Relaxed structures: Ti3Cu4

In Ti3Cu4, every Cu atom was replaced by Ag or Pt. Each began in the structure of Ti3Cu4, and the atoms and the lattice relaxed within its symmetry.

Ti3Cu4 (I4/mmm), spin-polarized, relaxed in GAM (VASP):
{"group": "I4/mmm", "cell": {"a": 3.151, "c": 20.404}, "sites": [["Cu", "4e", 0, 0, 0.1352], ["Cu", "4e", 0, 0, 0.429], ["Ti", "2a", 0, 0, 0], ["Ti", "4e", 0, 0, 0.2914]]}

Ti3Cu4 (I4/mmm), spin-polarized, relaxed in HISS (our DFT code):
{"group": "I4/mmm", "cell": {"a": 3.099, "c": 20.11}, "sites": [["Cu", "4e", 0, 0, 0.1349], ["Cu", "4e", 0, 0, 0.4284], ["Ti", "2a", 0, 0, 0], ["Ti", "4e", 0, 0, 0.2916]]}

Ti3Ag4 (I4/mmm), spin-polarized, relaxed in r2SCAN+rVV10 (our DFT code):
{"group": "I4/mmm", "cell": {"a": 3.299, "c": 21.443}, "sites": [["Ag", "4e", 0, 0, 0.1421], ["Ag", "4e", 0, 0, 0.4299], ["Ti", "2a", 0, 0, 0], ["Ti", "4e", 0, 0, 0.2871]]}

Ti3Ag4 (I4/mmm), spin-polarized, relaxed in HSE06 (our DFT code):
{"group": "I4/mmm", "cell": {"a": 3.301, "c": 21.819}, "sites": [["Ag", "4e", 0, 0, 0.1425], ["Ag", "4e", 0, 0, 0.43], ["Ti", "2a", 0, 0, 0], ["Ti", "4e", 0, 0, 0.2864]]}

Ti3Ag4 (I4/mmm), spin-polarized, relaxed in HISS (our DFT code):
{"group": "I4/mmm", "cell": {"a": 3.294, "c": 22.0}, "sites": [["Ag", "4e", 0, 0, 0.1431], ["Ag", "4e", 0, 0, 0.4292], ["Ti", "2a", 0, 0, 0], ["Ti", "4e", 0, 0, 0.286]]}

Ti3Pt4 (I4/mmm), relaxed in r2SCAN+rVV10 (our DFT code):
{"group": "I4/mmm", "cell": {"a": 3.333, "c": 19.841}, "sites": [["Pt", "4e", 0, 0, 0.1516], ["Pt", "4e", 0, 0, 0.4319], ["Ti", "2a", 0, 0, 0], ["Ti", "4e", 0, 0, 0.2965]]}

Ti3Pt4 (I4/mmm), relaxed in HISS (our DFT code):
{"group": "I4/mmm", "cell": {"a": 3.326, "c": 19.865}, "sites": [["Pt", "4e", 0, 0, 0.1523], ["Pt", "4e", 0, 0, 0.4317], ["Ti", "2a", 0, 0, 0], ["Ti", "4e", 0, 0, 0.2977]]}

Ti3Pt4 (I4/mmm), held on the lattice of Ti3Cu4, relaxed in r2SCAN+rVV10 (our DFT code):
{"group": "I4/mmm", "cell": {"a": 3.104, "c": 19.713}, "sites": [["Pt", "4e", 0, 0, 0.1509], ["Pt", "4e", 0, 0, 0.4321], ["Ti", "2a", 0, 0, 0], ["Ti", "4e", 0, 0, 0.2905]]}

Ti3Pt4 (I4/mmm), held on the lattice of Ti3Cu4, relaxed in HSE06 (our DFT code):
{"group": "I4/mmm", "cell": {"a": 3.114, "c": 20.038}, "sites": [["Pt", "4e", 0, 0, 0.1513], ["Pt", "4e", 0, 0, 0.4327], ["Ti", "2a", 0, 0, 0], ["Ti", "4e", 0, 0, 0.2916]]}

Ti3Pt4 (I4/mmm), held on the lattice of Ti3Cu4, relaxed in HISS (our DFT code):
{"group": "I4/mmm", "cell": {"a": 3.099, "c": 20.113}, "sites": [["Pt", "4e", 0, 0, 0.1517], ["Pt", "4e", 0, 0, 0.4328], ["Ti", "2a", 0, 0, 0], ["Ti", "4e", 0, 0, 0.2929]]}
